Relaxed structures from a DFT study of interstitial Cl in WO3 (P21/c)

They can include metastable forms and reference structures, such as a clean host or a free molecule. Learned potentials proposed many of the starting structures, and made any amorphous part.

A periodic cell (1 Cl, 48 O and 16 W atoms, net moment 1 μB), relaxed in DD-RSH-CAM:
65
Lattice="0 -10.3897 0 10.5708 0 0.0118 5.0934 -5.1948 7.7434" pbc="T T T"
O 4.087 -6.677 0.019
O 9.214 -6.65 0.036
O 3.941 -1.509 0.033
O 9.268 -1.504 0.041
Cl 1.434 -6.17 0.285
W 1.16 -4.016 1.591
W 1.236 -9.192 1.698
W 6.536 -9.24 1.653
W 6.517 -3.987 1.668
O 2.492 -10.483 1.816
O 7.793 -10.516 1.8
O 5.101 -10.29 1.752
O 10.386 -10.272 1.794
O 7.718 -5.317 1.804
O 5.093 -5.072 1.778
O 2.559 -5.226 1.932
O 10.226 -4.952 1.886
O 2.73 -7.904 2.118
O 7.967 -7.918 2.092
O 5.417 -7.682 2.084
O 10.614 -7.666 2.148
O 2.668 -2.732 2.081
O 7.997 -2.731 2.092
O 5.366 -2.468 2.08
O 10.686 -2.462 2.09
W 3.872 -11.827 2.191
W 9.206 -11.811 2.198
W 3.982 -6.631 2.217
W 9.155 -6.598 2.227
O 6.477 -9.305 3.815
O 11.769 -9.272 3.843
O 6.474 -4.075 3.85
O 11.762 -4.097 3.83
O 3.861 -11.53 3.893
O 9.194 -11.529 3.899
O 3.96 -6.327 3.912
O 9.118 -6.309 3.928
W 6.478 -9.011 5.512
W 11.731 -8.962 5.543
W 11.762 -3.841 5.529
O 12.959 -12.898 5.647
O 4.986 -7.943 5.624
O 7.662 -7.679 5.603
W 6.453 -3.779 5.551
O 4.996 -13.121 5.685
O 10.289 -13.148 5.654
O 7.682 -12.883 5.666
O 10.254 -7.943 5.657
O 12.953 -7.679 5.651
O 5.228 -10.495 5.912
O 10.586 -10.523 5.944
O 7.917 -10.282 5.885
O 13.142 -10.288 5.944
O 13.172 -5.132 5.913
O 5.28 -5.326 5.985
O 10.547 -5.345 5.965
O 7.869 -5.099 5.97
W 9.18 -11.608 6.055
W 14.364 -11.585 6.067
W 9.098 -6.395 6.076
W 14.45 -6.423 6.079
O 6.391 -14.143 7.733
O 11.704 -14.141 7.698
O 11.675 -8.899 7.707
O 6.355 -8.698 7.688

A periodic cell (1 Cl, 48 O and 16 W atoms, charge -1), relaxed in DD-RSH-CAM:
65
Lattice="0 -10.3897 0 10.5708 0 0.0118 5.0934 -5.1948 7.7434" pbc="T T T"
O 3.983 -6.671 0.025
O 9.207 -6.579 0.074
O 3.919 -1.653 0.065
O 9.26 -1.55 0.061
W 1.208 -9.196 1.692
W 6.588 -9.216 1.707
O 5.088 -5.086 1.73
W 1.277 -4.013 1.68
W 6.499 -3.997 1.684
O 7.832 -10.505 1.803
O 10.377 -10.287 1.799
O 2.494 -5.322 1.765
O 10.385 -5.045 1.826
O 2.478 -10.503 1.892
O 5.183 -10.31 1.898
O 7.757 -5.279 1.93
O 10.675 -7.637 2.044
O 5.388 -2.454 2.02
O 2.7 -7.915 2.1
O 8.006 -7.9 2.108
O 5.393 -7.667 2.09
O 2.715 -2.742 2.119
O 7.994 -2.732 2.132
O 10.695 -2.461 2.119
W 3.902 -11.799 2.208
W 9.212 -11.832 2.222
W 3.928 -6.632 2.2
W 9.205 -6.578 2.236
O 11.864 -4.088 3.828
O 6.288 -3.991 3.797
O 3.913 -11.565 3.917
O 9.175 -11.505 3.917
O 6.568 -9.247 3.856
O 11.67 -9.225 3.861
O 9.237 -6.357 3.933
O 3.897 -6.304 3.892
W 6.394 -3.801 5.508
W 11.797 -3.821 5.532
O 10.363 -13.096 5.597
O 7.669 -12.936 5.598
W 6.517 -8.973 5.566
W 11.668 -8.947 5.571
O 5.041 -7.905 5.65
O 7.642 -5.29 5.576
O 12.999 -12.897 5.699
O 7.739 -7.728 5.736
O 12.968 -7.693 5.651
O 4.986 -13.094 5.753
O 10.294 -7.859 5.758
O 10.682 -5.399 5.829
O 7.85 -10.368 5.95
O 13.135 -10.294 5.896
O 5.253 -10.483 5.968
O 10.516 -10.497 5.976
O 5.194 -5.292 5.999
O 13.182 -5.115 5.983
W 9.126 -11.632 6.057
W 14.393 -11.545 6.104
W 14.401 -6.443 6.099
W 9.095 -6.206 6.18
Cl 9.007 -14.602 7.465
O 6.33 -14.159 7.731
O 11.744 -14.144 7.744
O 6.4 -8.911 7.719
O 11.744 -8.948 7.721

A periodic cell (48 O and 16 W atoms), relaxed in DD-RSH-CAM:
64
Lattice="0 -10.3897 0 10.5708 0 0.0118 5.0934 -5.1948 7.7434" pbc="T T T"
O 3.938 -1.493 0.043
O 9.224 -6.689 0.051
O 3.974 -6.649 0.05
O 9.262 -1.45 0.056
W 6.55 -9.196 1.688
W 1.136 -9.043 1.692
W 1.267 -4.004 1.681
W 6.423 -3.847 1.696
O 7.792 -10.488 1.822
O 5.108 -10.246 1.765
O 10.39 -10.247 1.814
O 2.511 -5.292 1.815
O 10.399 -5.057 1.772
O 5.104 -5.049 1.818
O 2.486 -10.462 1.861
O 7.776 -5.267 1.862
O 10.673 -7.601 2.037
O 5.391 -2.407 2.025
O 2.724 -7.912 2.075
O 8 -7.906 2.131
O 5.41 -7.636 2.094
O 2.714 -2.71 2.128
O 8.01 -2.715 2.079
O 10.691 -2.443 2.101
W 9.219 -11.802 2.217
W 3.78 -11.667 2.2
W 3.937 -6.605 2.212
W 9.066 -6.474 2.206
O 6.493 -4.047 3.848
O 3.914 -11.495 3.912
O 9.165 -11.522 3.922
O 6.454 -9.284 3.859
O 11.774 -9.251 3.857
O 3.876 -6.333 3.916
O 9.195 -6.3 3.921
O 11.737 -4.093 3.864
O 12.925 -12.858 5.642
W 11.873 -9.111 5.574
W 6.431 -8.969 5.558
O 7.64 -7.663 5.643
W 6.588 -3.917 5.566
W 11.718 -3.773 5.563
O 4.974 -13.171 5.726
O 10.241 -13.144 5.692
O 7.644 -12.866 5.694
O 10.26 -7.979 5.727
O 4.954 -7.949 5.689
O 12.93 -7.669 5.697
O 13.171 -10.309 5.91
O 5.259 -5.334 5.944
O 7.887 -5.116 5.899
O 5.266 -10.533 6.006
O 10.544 -10.528 5.962
O 7.863 -10.278 5.961
O 10.555 -5.34 6.012
O 13.15 -5.083 5.968
W 14.522 -11.733 6.083
W 9.096 -11.573 6.088
W 9.238 -6.537 6.077
W 14.381 -6.378 6.091
O 6.395 -14.126 7.719
O 11.711 -14.093 7.729
O 6.426 -8.897 7.723
O 11.677 -8.93 7.723

A periodic cell (1 Cl, 48 O and 16 W atoms, charge +2, net moment 1 μB), relaxed in HSE06:
65
Lattice="0 -10.3897 0 10.5708 0 0.0118 5.0934 -5.1948 7.7434" pbc="T T T"
O 3.956 -6.714 0.035
O 9.455 -6.848 0.087
O 9.265 -1.479 0.058
O 2.419 -10.62 1.518
O 7.586 -5.351 1.544
W 1.286 -9.245 1.631
W 6.532 -9.23 1.637
W 1.233 -4.007 1.631
W 6.381 -3.811 1.647
O 4.994 -10.189 1.738
O 5.001 -4.95 1.744
O 10.299 -5.035 1.74
O 7.698 -10.591 1.757
O 10.321 -10.16 1.809
O 2.426 -5.359 1.755
O 8.059 -7.983 2.018
O 2.779 -8.016 2.06
O 5.47 -7.577 2.056
W 8.903 -6.401 2.091
O 2.776 -2.765 2.063
O 8.052 -2.821 2.079
O 10.732 -2.394 2.075
W 9.206 -11.815 2.19
W 3.855 -11.741 2.201
W 3.954 -6.62 2.161
O 5.453 -2.323 2.244
O 10.794 -7.539 2.464
Cl 11.506 -6.8 3.68
O 11.965 -9.533 3.844
O 6.478 -9.308 3.78
O 8.88 -6.146 3.807
O 6.561 -4.231 3.797
O 11.779 -4.031 3.8
O 9.147 -11.496 3.9
O 3.732 -11.386 3.888
O 3.884 -6.315 3.873
O 10.354 -7.908 5.396
O 5.009 -13.142 5.503
W 6.452 -9.007 5.494
W 6.504 -3.888 5.497
W 11.73 -3.788 5.527
O 10.28 -13.096 5.635
O 7.691 -12.943 5.602
W 11.884 -9.184 5.551
O 5.021 -7.911 5.614
O 7.732 -7.743 5.602
O 12.994 -12.912 5.677
O 13.045 -7.813 5.694
O 5.226 -10.515 5.944
O 10.506 -5.309 5.885
O 13.088 -5.183 5.9
O 10.486 -10.456 5.996
O 7.791 -10.357 5.952
O 5.241 -5.304 5.977
W 14.5 -11.729 6.109
W 9.087 -11.608 6.064
W 9.127 -6.451 6.058
W 14.397 -6.419 6.083
O 7.829 -5.158 6.096
O 13.121 -10.414 6.167
O 11.673 -14.136 7.665
O 6.286 -13.97 7.713
O 6.391 -8.89 7.669
O 11.531 -8.722 7.686
O 9.219 -6.827 7.742

A periodic cell (1 Cl, 48 O and 16 W atoms, charge +2, atomic moments summing to 0.9 μB), relaxed in r2SCAN:
65
Lattice="0 -10.3897 0 10.5708 0 0.0118 5.0934 -5.1948 7.7434" pbc="T T T"
O 3.965 -6.793 0.037
O 4.1 -1.675 0.01
O 9.421 -6.896 0.093
O 9.291 -1.56 0.066
O 2.384 -10.667 1.508
O 7.547 -5.395 1.528
W 1.29 -9.251 1.622
W 6.527 -9.229 1.638
W 1.222 -3.992 1.629
O 7.666 -10.629 1.683
O 4.96 -10.165 1.701
O 2.389 -5.394 1.696
O 10.265 -5.002 1.693
O 4.966 -4.93 1.707
W 6.388 -3.813 1.66
O 10.291 -10.14 1.765
O 2.809 -8.057 2.087
O 8.074 -8.026 2.079
O 5.492 -7.554 2.124
W 8.898 -6.42 2.082
O 8.079 -2.854 2.127
O 2.805 -2.802 2.113
O 10.758 -2.37 2.149
W 9.203 -11.806 2.197
W 3.865 -11.743 2.208
W 3.951 -6.615 2.164
O 5.482 -2.302 2.272
O 10.806 -7.518 2.418
Cl 11.535 -6.758 3.634
O 11.937 -9.536 3.838
O 6.493 -9.393 3.779
O 8.909 -6.121 3.808
O 6.542 -4.277 3.788
O 11.802 -4.099 3.803
O 9.122 -11.41 3.904
O 3.758 -11.343 3.904
O 3.859 -6.248 3.88
O 10.29 -7.973 5.41
O 4.943 -13.208 5.497
O 7.621 -12.866 5.542
W 6.444 -9.01 5.492
W 6.51 -3.896 5.498
W 11.721 -3.781 5.535
O 10.208 -13.158 5.572
O 12.921 -12.824 5.632
W 11.866 -9.166 5.558
O 4.958 -7.97 5.55
O 7.666 -7.672 5.553
O 12.98 -7.733 5.661
O 10.584 -5.371 5.927
O 5.301 -10.576 5.992
O 10.554 -10.53 6.033
O 7.859 -10.281 6.03
O 5.318 -5.371 6.014
O 13.169 -5.093 5.98
W 14.501 -11.734 6.104
W 9.084 -11.614 6.065
W 9.152 -6.477 6.053
W 14.406 -6.42 6.087
O 7.911 -5.09 6.092
O 13.194 -10.331 6.172
O 11.654 -14.046 7.665
O 6.32 -13.947 7.693
O 6.375 -8.807 7.665
O 11.554 -8.694 7.688

A periodic cell (1 Cl, 48 O and 16 W atoms, charge +3), relaxed in HSE06:
65
Lattice="0 -10.3897 0 10.5708 0 0.0118 5.0934 -5.1948 7.7434" pbc="T T T"
O 9.132 -6.765 0.046
O 1.43 -3.654 0.008
O 4.233 -6.339 0.128
O 3.898 -1.605 0.082
O 9.574 -1.201 0.059
O 10.197 -4.972 1.594
O 5.01 -10.039 1.667
W 6.742 -9.16 1.696
W 1.131 -9.004 1.692
O 2.882 -8.158 1.71
W 1.192 -4.113 1.667
W 6.678 -3.67 1.685
O 8.245 -2.814 1.659
O 7.714 -10.648 1.781
O 2.344 -5.489 1.785
O 2.326 -10.696 1.852
O 7.537 -5.439 1.936
O 10.755 -7.517 1.963
O 5.544 -2.294 1.955
W 3.938 -11.408 2.1
O 5.542 -7.529 2.087
W 3.927 -6.774 2.129
O 10.875 -2.384 2.15
W 9.398 -11.739 2.211
O 10.29 -10.127 2.159
O 8.153 -8.049 2.24
W 9.03 -6.43 2.186
O 4.822 -4.766 2.334
O 3.017 -3.014 2.353
Cl 3.928 -3.894 3.29
O 4.038 -11.399 3.841
O 6.412 -9.358 3.812
O 12.033 -9.015 3.805
O 3.672 -6.644 3.848
O 11.628 -4.197 3.82
O 6.79 -3.77 3.82
O 9.033 -11.773 3.901
O 9.27 -6.218 3.886
O 12.945 -12.876 5.468
W 11.903 -9.051 5.542
W 6.459 -8.99 5.524
O 7.632 -7.64 5.542
W 11.733 -3.809 5.537
O 5.304 -5.347 5.566
W 6.638 -3.85 5.567
O 4.993 -13.187 5.671
O 10.618 -10.566 5.674
O 4.938 -8.006 5.71
O 10.253 -8.01 5.667
O 10.241 -13.186 5.78
O 13.22 -10.308 5.878
O 7.939 -10.248 5.921
O 7.928 -5.111 5.923
O 13.202 -5.08 5.9
O 7.668 -12.837 6.03
O 12.927 -7.654 6.005
W 14.519 -11.703 6.083
W 9.177 -11.544 6.109
O 5.331 -10.568 6.106
W 9.232 -6.539 6.096
W 14.466 -6.377 6.068
O 10.597 -5.384 6.124
O 6.188 -14.336 7.708
O 11.875 -14.044 7.731
O 11.526 -9.135 7.736

A periodic cell (1 Cl, 48 O and 16 W atoms, charge +2, atomic moments summing to 0.9 μB), relaxed in HSE06:
65
Lattice="0 -10.3897 0 10.5708 0 0.0118 5.0934 -5.1948 7.7434" pbc="T T T"
O 3.991 -6.726 0.043
O 4.115 -1.598 0.01
O 9.434 -6.805 0.097
O 9.312 -1.515 0.061
O 2.388 -10.672 1.537
W 1.299 -9.273 1.634
W 6.517 -9.247 1.648
O 7.544 -5.381 1.586
W 1.206 -3.996 1.64
O 7.677 -10.622 1.713
W 6.381 -3.822 1.661
O 4.962 -10.174 1.773
O 10.298 -10.144 1.818
O 2.374 -5.406 1.758
O 10.26 -5.002 1.755
O 4.97 -4.94 1.756
O 2.801 -8.05 2.035
O 8.073 -8.017 2.009
O 2.801 -2.81 2.048
O 5.488 -7.571 2.103
W 8.888 -6.423 2.079
O 8.071 -2.841 2.067
O 10.758 -2.381 2.119
W 3.861 -11.767 2.198
W 9.203 -11.813 2.186
W 3.961 -6.627 2.157
O 5.477 -2.305 2.23
O 10.833 -7.485 2.425
Cl 11.577 -6.711 3.549
O 11.935 -9.46 3.822
O 6.529 -9.331 3.779
O 8.915 -6.203 3.81
O 6.549 -4.188 3.795
O 11.833 -4.056 3.813
O 9.115 -11.484 3.896
O 3.732 -11.431 3.896
O 3.858 -6.309 3.874
O 4.935 -13.201 5.539
W 11.798 -9.109 5.539
W 6.442 -9.003 5.496
O 10.285 -7.984 5.451
W 6.475 -3.859 5.507
W 11.716 -3.781 5.544
O 10.205 -13.181 5.59
O 7.617 -12.86 5.623
O 4.95 -7.994 5.574
O 7.649 -7.668 5.624
O 12.913 -12.837 5.717
O 12.956 -7.716 5.685
O 5.325 -10.596 5.923
O 10.602 -5.394 5.866
O 10.598 -10.578 5.97
O 7.903 -10.266 5.992
W 9.139 -6.452 6.049
O 5.329 -5.391 5.954
O 13.191 -5.092 5.969
W 14.466 -11.672 6.105
W 9.094 -11.608 6.066
O 13.211 -10.306 6.123
W 14.407 -6.415 6.082
O 7.919 -5.083 6.053
O 11.613 -14.126 7.673
O 6.294 -14.009 7.705
O 6.357 -8.892 7.672
O 11.538 -8.763 7.69

A periodic cell (1 Cl, 48 O and 16 W atoms, charge +1), relaxed in HSE06:
65
Lattice="0 -10.3897 0 10.5708 0 0.0118 5.0934 -5.1948 7.7434" pbc="T T T"
O 4.023 -6.777 0.02
O 4.084 -1.537 0.045
O 9.428 -6.782 0.085
O 9.321 -1.544 0.05
O 2.386 -10.604 1.617
W 1.242 -9.221 1.641
W 6.541 -9.237 1.644
O 7.622 -5.361 1.628
O 2.477 -5.331 1.602
W 1.254 -4.013 1.617
O 7.682 -10.619 1.688
O 5.018 -4.972 1.748
W 6.409 -3.837 1.679
O 4.98 -10.164 1.805
O 10.277 -10.158 1.778
O 10.298 -5.006 1.768
O 2.799 -8.032 2.009
O 8.08 -8.013 1.984
O 2.779 -2.767 2.038
O 5.493 -7.573 2.112
W 3.958 -6.631 2.146
W 8.958 -6.447 2.115
O 8.071 -2.827 2.09
O 10.754 -2.385 2.137
W 9.224 -11.815 2.188
W 3.857 -11.735 2.203
O 5.457 -2.323 2.214
O 10.81 -7.528 2.367
Cl 11.595 -6.717 3.548
O 11.864 -9.463 3.837
O 6.573 -9.333 3.785
O 8.912 -6.245 3.845
O 6.544 -4.19 3.801
O 11.876 -4.05 3.799
O 9.121 -11.455 3.894
O 3.738 -11.433 3.911
O 3.847 -6.295 3.857
O 4.93 -13.202 5.538
O 10.204 -13.202 5.548
W 11.732 -9.074 5.542
W 6.439 -9.012 5.499
O 4.93 -8.009 5.524
W 6.455 -3.848 5.513
W 11.72 -3.798 5.525
O 7.61 -12.852 5.615
O 10.191 -8.053 5.596
O 12.915 -12.856 5.731
O 12.938 -7.733 5.709
O 7.609 -7.649 5.656
O 5.337 -10.601 5.914
O 5.316 -5.401 5.945
O 10.586 -5.404 5.864
W 9.102 -11.618 6.05
O 10.625 -10.623 5.985
O 7.926 -10.256 6.019
O 13.177 -5.121 5.968
W 14.437 -11.642 6.101
O 13.205 -10.302 6.114
W 9.121 -6.448 6.069
W 14.405 -6.437 6.07
O 7.904 -5.075 6.053
O 11.594 -14.131 7.665
O 6.282 -14.017 7.691
O 6.303 -8.853 7.654
O 11.57 -8.784 7.706

A periodic cell (1 Cl, 48 O and 16 W atoms, atomic moments summing to 0.8 μB), relaxed in HSE06:
65
Lattice="0 -10.3897 0 10.5708 0 0.0118 5.0934 -5.1948 7.7434" pbc="T T T"
O 4.059 -6.739 0.038
O 9.212 -6.731 0.046
O 3.941 -1.597 0.044
O 9.255 -1.59 0.053
Cl 1.421 -6.137 0.267
W 6.532 -9.239 1.646
W 1.17 -4.029 1.579
O 7.734 -10.588 1.737
O 5.039 -10.242 1.69
O 10.322 -10.226 1.736
W 1.226 -9.188 1.689
O 7.675 -5.378 1.737
O 5.048 -5.03 1.715
W 6.516 -3.979 1.661
O 2.443 -10.535 1.751
O 10.175 -4.908 1.83
O 2.53 -5.272 1.963
O 5.476 -7.636 2.131
O 2.71 -2.778 2.131
O 5.424 -2.42 2.14
O 10.744 -2.427 2.129
W 3.876 -11.82 2.195
W 9.22 -11.818 2.201
O 8.026 -7.987 2.157
O 2.767 -7.947 2.156
O 10.675 -7.616 2.194
W 3.988 -6.622 2.231
W 9.154 -6.593 2.233
O 8.05 -2.799 2.164
O 6.474 -9.387 3.8
O 11.772 -9.358 3.83
O 6.479 -4.165 3.838
O 11.737 -4.164 3.821
O 9.205 -11.455 3.911
O 3.854 -11.443 3.906
O 3.991 -6.273 3.94
O 9.12 -6.225 3.939
W 6.477 -9.008 5.502
W 11.724 -8.96 5.535
O 7.603 -7.607 5.531
W 6.445 -3.783 5.544
W 11.751 -3.844 5.526
O 4.929 -13.178 5.625
O 10.221 -13.2 5.62
O 7.624 -12.818 5.607
O 12.898 -12.829 5.58
O 4.926 -8.004 5.59
O 10.188 -7.997 5.595
O 12.896 -7.608 5.577
O 7.967 -10.219 5.935
O 5.292 -10.553 5.971
O 10.646 -10.572 6.01
O 13.194 -10.22 6.009
O 10.611 -5.398 6.023
O 13.229 -5.065 5.965
O 7.925 -5.033 6.036
W 9.186 -11.612 6.061
W 14.358 -11.591 6.069
W 9.101 -6.398 6.081
W 14.457 -6.428 6.084
O 5.344 -5.379 6.051
O 6.387 -14.068 7.715
O 11.714 -14.057 7.683
O 11.679 -8.808 7.693
O 6.389 -8.636 7.67

A periodic cell (1 Cl, 48 O and 16 W atoms, charge -1), relaxed in HSE06:
65
Lattice="0 -10.3897 0 10.5708 0 0.0118 5.0934 -5.1948 7.7434" pbc="T T T"
O 3.995 -6.745 0.042
O 9.203 -6.667 0.095
O 3.915 -1.694 0.081
O 9.256 -1.645 0.073
O 7.778 -10.576 1.739
O 10.319 -10.239 1.731
W 1.204 -9.19 1.68
W 6.59 -9.209 1.715
O 2.44 -5.385 1.7
O 5.025 -5.03 1.661
W 1.274 -4.007 1.678
W 6.494 -3.991 1.674
O 2.43 -10.564 1.829
O 10.325 -4.989 1.77
O 5.13 -10.256 1.87
O 7.704 -5.346 1.868
O 10.746 -7.583 2.094
O 5.455 -2.392 2.067
W 3.908 -11.796 2.217
W 9.217 -11.833 2.229
O 2.758 -7.978 2.159
O 8.075 -7.969 2.178
O 5.459 -7.61 2.151
W 3.935 -6.623 2.205
W 9.217 -6.572 2.242
O 2.778 -2.812 2.185
O 8.05 -2.802 2.206
O 10.761 -2.407 2.18
O 11.674 -9.31 3.841
O 11.866 -4.176 3.82
O 6.255 -4.056 3.769
O 3.906 -11.478 3.937
O 9.167 -11.419 3.929
O 6.578 -9.34 3.852
O 9.259 -6.274 3.95
O 3.889 -6.213 3.904
O 10.304 -13.148 5.536
W 6.376 -3.806 5.493
W 11.795 -3.83 5.532
O 7.625 -12.89 5.557
O 12.934 -12.823 5.639
W 6.51 -8.982 5.567
W 11.664 -8.946 5.559
O 4.975 -7.961 5.589
O 12.906 -7.616 5.577
O 7.656 -5.262 5.557
O 4.906 -13.145 5.698
O 10.227 -7.908 5.704
O 7.7 -7.682 5.683
O 10.746 -5.455 5.894
O 5.317 -10.538 6.036
O 10.587 -10.55 6.028
O 7.903 -10.312 6.024
O 13.193 -10.212 5.965
W 9.139 -11.637 6.064
W 14.392 -11.546 6.115
W 14.403 -6.452 6.107
O 5.246 -5.342 6.059
O 13.235 -5.049 6.055
W 9.1 -6.209 6.185
Cl 8.998 -14.625 7.438
O 6.342 -14.08 7.707
O 11.727 -14.066 7.739
O 11.749 -8.855 7.703
O 6.401 -8.821 7.712

A periodic cell (48 O and 16 W atoms), relaxed in DD-RSH-CAM:
64
Lattice="0 -10.3897 0 10.5708 0 0.0118 5.0934 -5.1948 7.7434" pbc="T T T"
O 3.964 -6.731 0.051
O 9.25 -6.731 0.057
O 3.964 -1.536 0.051
O 9.25 -1.536 0.057
O 5.08 -10.225 1.733
O 10.366 -10.225 1.739
W 1.252 -9.182 1.659
W 6.537 -9.182 1.665
O 5.08 -5.03 1.733
O 10.366 -5.03 1.739
W 1.252 -3.988 1.659
W 6.537 -3.988 1.665
O 2.489 -10.495 1.764
O 7.774 -10.495 1.77
O 2.489 -5.3 1.764
O 7.774 -5.3 1.77
O 2.737 -7.92 2.14
O 8.022 -7.92 2.146
O 5.43 -7.61 2.118
O 10.715 -7.61 2.124
O 2.737 -2.725 2.14
O 8.022 -2.725 2.146
O 5.43 -2.415 2.118
O 10.715 -2.415 2.124
W 3.928 -11.786 2.211
W 9.214 -11.786 2.217
W 3.928 -6.591 2.211
W 9.214 -6.591 2.217
O 6.476 -9.33 3.834
O 11.761 -9.33 3.84
O 6.476 -4.135 3.834
O 11.761 -4.135 3.84
O 3.903 -11.449 3.916
O 9.188 -11.449 3.922
O 3.903 -6.255 3.916
O 9.188 -6.255 3.922
W 6.45 -8.993 5.538
W 11.736 -8.993 5.544
W 6.45 -3.798 5.538
W 11.736 -3.798 5.544
O 4.949 -13.17 5.632
O 10.235 -13.17 5.638
O 7.642 -12.859 5.609
O 12.928 -12.859 5.615
O 4.949 -7.975 5.632
O 10.235 -7.975 5.638
O 7.642 -7.664 5.609
O 12.928 -7.664 5.615
O 5.299 -10.554 6.017
O 10.584 -10.554 6.023
O 7.89 -10.285 5.985
O 13.175 -10.285 5.991
O 5.299 -5.359 6.017
O 10.584 -5.359 6.023
O 7.89 -5.09 5.985
O 13.175 -5.09 5.991
W 9.127 -11.597 6.09
W 14.412 -11.597 6.096
W 9.127 -6.402 6.09
W 14.412 -6.402 6.096
O 6.415 -14.048 7.699
O 11.7 -14.048 7.704
O 6.415 -8.853 7.699
O 11.7 -8.853 7.704

A periodic cell (1 Cl, 48 O and 16 W atoms, charge +3), relaxed in DD-RSH-CAM:
65
Lattice="0 -10.3897 0 10.5708 0 0.0118 5.0934 -5.1948 7.7434" pbc="T T T"
O 9.128 -6.723 0.041
O 1.43 -3.7 0.018
O 4.199 -6.311 0.123
O 3.896 -1.563 0.084
O 9.559 -1.166 0.053
O 10.216 -4.993 1.62
O 8.231 -2.789 1.648
O 5.027 -10.046 1.699
W 6.743 -9.166 1.688
W 1.129 -9.003 1.684
O 2.863 -8.143 1.72
W 1.194 -4.124 1.672
W 6.68 -3.662 1.679
O 7.732 -10.625 1.822
O 2.347 -5.482 1.819
O 2.354 -10.678 1.884
O 10.731 -7.542 1.933
O 5.537 -2.306 1.929
O 5.523 -7.532 2.04
O 7.562 -5.407 1.974
W 3.95 -11.409 2.108
W 3.924 -6.772 2.127
O 10.867 -2.399 2.114
W 9.408 -11.746 2.213
O 10.316 -10.151 2.167
O 8.126 -8.02 2.207
W 9.029 -6.429 2.192
O 4.813 -4.763 2.329
O 3.039 -3.025 2.339
Cl 3.933 -3.894 3.256
O 4.051 -11.434 3.836
O 6.406 -9.304 3.814
O 12.007 -8.986 3.811
O 3.703 -6.662 3.841
O 11.623 -4.154 3.82
O 6.769 -3.749 3.819
O 9.056 -11.806 3.895
O 9.273 -6.263 3.884
O 12.979 -12.916 5.488
W 11.908 -9.052 5.543
W 6.457 -8.988 5.523
W 11.736 -3.803 5.532
O 7.663 -7.682 5.579
O 5.264 -5.31 5.565
W 6.64 -3.847 5.559
O 5.021 -13.16 5.708
O 10.578 -10.529 5.684
O 4.971 -7.971 5.736
O 10.284 -7.98 5.713
O 10.279 -13.15 5.804
O 13.181 -10.351 5.834
O 7.897 -10.296 5.885
O 7.887 -5.151 5.883
O 13.158 -5.123 5.871
O 7.702 -12.879 6.031
O 12.963 -7.695 6.007
W 14.518 -11.701 6.084
W 9.175 -11.537 6.116
O 5.292 -10.537 6.085
W 9.233 -6.534 6.105
W 14.464 -6.364 6.072
O 10.555 -5.348 6.101
O 6.203 -14.368 7.716
O 11.883 -14.09 7.731
O 11.544 -9.166 7.748

A periodic cell (1 Cl, 48 O and 16 W atoms, charge +2, atomic moments summing to 0.9 μB), relaxed in DD-RSH-CAM:
65
Lattice="0 -10.3897 0 10.5708 0 0.0118 5.0934 -5.1948 7.7434" pbc="T T T"
O 3.979 -6.68 0.042
O 4.119 -1.563 0.004
O 9.442 -6.769 0.095
O 9.299 -1.469 0.056
O 2.413 -10.647 1.559
W 1.302 -9.276 1.638
W 6.517 -9.253 1.645
O 7.565 -5.346 1.621
W 1.208 -4.004 1.639
W 6.373 -3.824 1.653
O 7.705 -10.589 1.753
O 4.988 -10.194 1.794
O 10.321 -10.156 1.841
O 2.385 -5.387 1.807
O 4.99 -4.956 1.773
O 10.278 -5.015 1.77
O 2.784 -8.027 2.015
O 8.06 -7.986 1.974
O 2.783 -2.789 2.025
O 8.049 -2.812 2.042
O 5.472 -7.585 2.067
W 8.886 -6.413 2.083
O 10.742 -2.394 2.079
W 3.856 -11.772 2.202
W 9.202 -11.821 2.189
W 3.96 -6.633 2.158
O 5.458 -2.319 2.201
O 10.838 -7.479 2.434
Cl 11.572 -6.72 3.542
O 11.936 -9.438 3.824
O 6.525 -9.28 3.781
O 8.92 -6.233 3.805
O 6.547 -4.149 3.8
O 11.815 -4.018 3.815
O 3.73 -11.465 3.891
O 9.13 -11.53 3.892
O 3.874 -6.353 3.867
W 11.801 -9.104 5.532
W 6.447 -8.998 5.493
O 10.315 -7.959 5.458
W 6.478 -3.855 5.504
W 11.718 -3.779 5.537
O 4.963 -13.176 5.563
O 10.234 -13.157 5.63
O 4.981 -7.97 5.609
O 7.647 -12.897 5.655
O 12.947 -12.883 5.741
O 12.983 -7.754 5.703
O 7.679 -7.705 5.654
O 10.567 -5.368 5.845
O 5.288 -10.568 5.9
O 5.292 -5.362 5.936
O 13.155 -5.138 5.924
O 10.563 -10.549 5.952
O 7.869 -10.308 5.95
W 9.139 -6.448 6.049
O 7.883 -5.123 6.029
W 14.466 -11.667 6.11
W 9.095 -11.602 6.069
O 13.174 -10.348 6.097
W 14.404 -6.413 6.082
O 11.622 -14.175 7.675
O 6.285 -14.038 7.715
O 6.37 -8.943 7.676
O 11.528 -8.792 7.691
